Relaxed structures: Hf5ZrC4N2

One point defect at a time was put into Hf5ZrC4N2: C vacancy (site 3 of 4); C-on-N antisite (site 1 of 2). The perfect cell has 48 atoms. Its lattice was held, and the atoms relaxed.

A neutral C vacancy (site 3 of 4) in Hf5ZrC4N2 (P3m1), 48-atom cell, relaxed in r2SCAN:
{"group": "P3m1", "cell": {"a": 6.531, "c": 16.004}, "sites": [["C", "1a", 0, 0, 0.0798], ["C", "1b", "1/3", "2/3", 0.7497], ["C", "1c", "2/3", "1/3", 0.4192], ["C", "3d", 0.0011, 0.5005, 0.0776], ["C", "3d", 0.1674, 0.3349, 0.4212], ["C", "3d", 0.3333, 0.1667, 0.7497], ["C", "3d", 0.3334, 0.1667, 0.2523], ["Hf", "1a", 0, 0, 0.3331], ["Hf", "1a", 0, 0, 0.8305], ["Hf", "1b", "1/3", "2/3", 0.0011], ["Hf", "1b", "1/3", "2/3", 0.4982], ["Hf", "1c", "2/3", "1/3", 0.6688], ["Hf", "3d", 0.1666, 0.3331, 0.6682], ["Hf", "3d", 0.3319, 0.166, 0.4998], ["Hf", "3d", 0.3345, 0.1673, 0.9999], ["Hf", "3d", 0.5001, 0.0002, 0.831], ["Hf", "3d", 0.5044, 0.0089, 0.3366], ["N", "1a", 0, 0, 0.585], ["N", "1c", "2/3", "1/3", 0.9142], ["N", "3d", 0.0001, 0.5001, 0.5848], ["N", "3d", 0.1668, 0.3335, 0.9143], ["Zr", "1c", "2/3", "1/3", 0.1683], ["Zr", "3d", 0.1626, 0.3252, 0.1647]]}

A neutral C vacancy (site 3 of 4) in Hf5ZrC4N2 (P3m1), 48-atom cell, relaxed in PBEsol:
{"group": "P3m1", "cell": {"a": 6.489, "c": 15.885}, "sites": [["C", "1a", 0, 0, 0.7497], ["C", "1b", "1/3", "2/3", 0.4187], ["C", "1c", "2/3", "1/3", 0.0806], ["C", "3d", 0.166, 0.3321, 0.0784], ["C", "3d", 0.3318, 0.1659, 0.4205], ["C", "3d", 0.5, 0, 0.7497], ["C", "3d", 0.5, 0, 0.252], ["Hf", "1a", 0, 0, 0.0006], ["Hf", "1a", 0, 0, 0.4987], ["Hf", "1b", "1/3", "2/3", 0.6684], ["Hf", "1c", "2/3", "1/3", 0.3334], ["Hf", "1c", "2/3", "1/3", 0.8309], ["Hf", "3d", 0.001, 0.5005, 0.9995], ["Hf", "3d", 0.1668, 0.3336, 0.8314], ["Hf", "3d", 0.1708, 0.3417, 0.3366], ["Hf", "3d", 0.3336, 0.1668, 0.6678], ["Hf", "3d", 0.5006, 0.0012, 0.5002], ["N", "1b", "1/3", "2/3", 0.9144], ["N", "1c", "2/3", "1/3", 0.5849], ["N", "3d", 0.1666, 0.3332, 0.5846], ["N", "3d", 0.3332, 0.1666, 0.9146], ["Zr", "1b", "1/3", "2/3", 0.1679], ["Zr", "3d", 0.3412, 0.1706, 0.1645]]}

A neutral C-on-N antisite (site 1 of 2) in Hf5ZrC4N2 (P3m1), 48-atom cell, relaxed in r2SCAN:
{"group": "P3m1", "cell": {"a": 6.531, "c": 16.004}, "sites": [["C", "1a", 0, 0, 0.4217], ["C", "1a", 0, 0, 0.9144], ["C", "1b", "1/3", "2/3", 0.0787], ["C", "1c", "2/3", "1/3", 0.2527], ["C", "1c", "2/3", "1/3", 0.7484], ["C", "3d", 0.0001, 0.5, 0.4216], ["C", "3d", 0.1665, 0.3331, 0.2525], ["C", "3d", 0.1673, 0.3346, 0.7489], ["C", "3d", 0.3347, 0.1674, 0.0782], ["Hf", "1a", 0, 0, 0.6685], ["Hf", "1b", "1/3", "2/3", 0.3339], ["Hf", "1b", "1/3", "2/3", 0.8304], ["Hf", "1c", "2/3", "1/3", 0.0008], ["Hf", "1c", "2/3", "1/3", 0.4992], ["Hf", "3d", 0.1661, 0.3322, 0.9996], ["Hf", "3d", 0.1666, 0.3333, 0.4991], ["Hf", "3d", 0.3318, 0.1659, 0.8316], ["Hf", "3d", 0.3334, 0.1667, 0.3338], ["Hf", "3d", 0.5, 0, 0.6685], ["N", "1b", "1/3", "2/3", 0.5843], ["N", "3d", 0.3332, 0.1666, 0.5844], ["N", "3d", 0.5001, 0.0001, 0.9145], ["Zr", "1a", 0, 0, 0.1675], ["Zr", "3d", 0.0002, 0.5001, 0.1672]]}

A neutral C-on-N antisite (site 1 of 2) in Hf5ZrC4N2 (P3m1), 48-atom cell, relaxed in PBEsol:
{"group": "P3m1", "cell": {"a": 6.489, "c": 15.885}, "sites": [["C", "1a", 0, 0, 0.421], ["C", "1a", 0, 0, 0.9146], ["C", "1b", "1/3", "2/3", 0.0793], ["C", "1c", "2/3", "1/3", 0.2524], ["C", "1c", "2/3", "1/3", 0.7486], ["C", "3d", 0.0001, 0.5, 0.421], ["C", "3d", 0.1666, 0.3331, 0.2522], ["C", "3d", 0.1672, 0.3344, 0.749], ["C", "3d", 0.3345, 0.1672, 0.0788], ["Hf", "1a", 0, 0, 0.6682], ["Hf", "1b", "1/3", "2/3", 0.3341], ["Hf", "1b", "1/3", "2/3", 0.8307], ["Hf", "1c", "2/3", "1/3", 0.0003], ["Hf", "1c", "2/3", "1/3", 0.4996], ["Hf", "3d", 0.0001, 0.5, 0.6682], ["Hf", "3d", 0.1663, 0.3326, 0.9993], ["Hf", "3d", 0.1666, 0.3333, 0.4995], ["Hf", "3d", 0.3322, 0.1661, 0.8318], ["Hf", "3d", 0.3334, 0.1667, 0.3341], ["N", "1b", "1/3", "2/3", 0.5842], ["N", "3d", 0.3332, 0.1666, 0.5842], ["N", "3d", 0.5, 0.0001, 0.9147], ["Zr", "1a", 0, 0, 0.1672], ["Zr", "3d", 0.0001, 0.5, 0.167]]}
